Relaxed structures: Xe

Hydrostatic pressure was applied to Xe. The atoms and the lattice relaxed at each pressure.

Xe (P63/mmc), relaxed in vdW-DF3-opt1 (Quantum ESPRESSO):
{"group": "P6_3/mmc", "cell": {"a": 4.265, "c": 6.966}, "sites": [["Xe", "2c", "1/3", "2/3", 0.25]]}

Xe (P63/mmc), relaxed in sX-LDA (VASP):
{"group": "P6_3/mmc", "cell": {"a": 4.198, "c": 6.835}, "sites": [["Xe", "2c", "1/3", "2/3", 0.25]]}

Xe (P63/mmc), at 1.5 GPa, relaxed in vdW-DF3-opt1 (Quantum ESPRESSO):
{"group": "P6_3/mmc", "cell": {"a": 4.023, "c": 6.57}, "sites": [["Xe", "2c", "1/3", "2/3", 0.25]]}

Xe (P63/mmc), at 1.5 GPa, relaxed in sX-LDA (VASP):
{"group": "P6_3/mmc", "cell": {"a": 3.972, "c": 6.485}, "sites": [["Xe", "2c", "1/3", "2/3", 0.25]]}

Xe (P63/mmc), at 3 GPa, relaxed in vdW-DF3-opt1 (Quantum ESPRESSO):
{"group": "P6_3/mmc", "cell": {"a": 3.905, "c": 6.379}, "sites": [["Xe", "2c", "1/3", "2/3", 0.25]]}

Xe (P63/mmc), at 3 GPa, relaxed in sX-LDA (VASP):
{"group": "P6_3/mmc", "cell": {"a": 3.863, "c": 6.309}, "sites": [["Xe", "2c", "1/3", "2/3", 0.25]]}

Xe (P63/mmc), at 4.5 GPa, relaxed in vdW-DF3-opt1 (Quantum ESPRESSO):
{"group": "P6_3/mmc", "cell": {"a": 3.824, "c": 6.247}, "sites": [["Xe", "2c", "1/3", "2/3", 0.25]]}

Xe (P63/mmc), at 4.5 GPa, relaxed in sX-LDA (VASP):
{"group": "P6_3/mmc", "cell": {"a": 3.787, "c": 6.186}, "sites": [["Xe", "2c", "1/3", "2/3", 0.25]]}
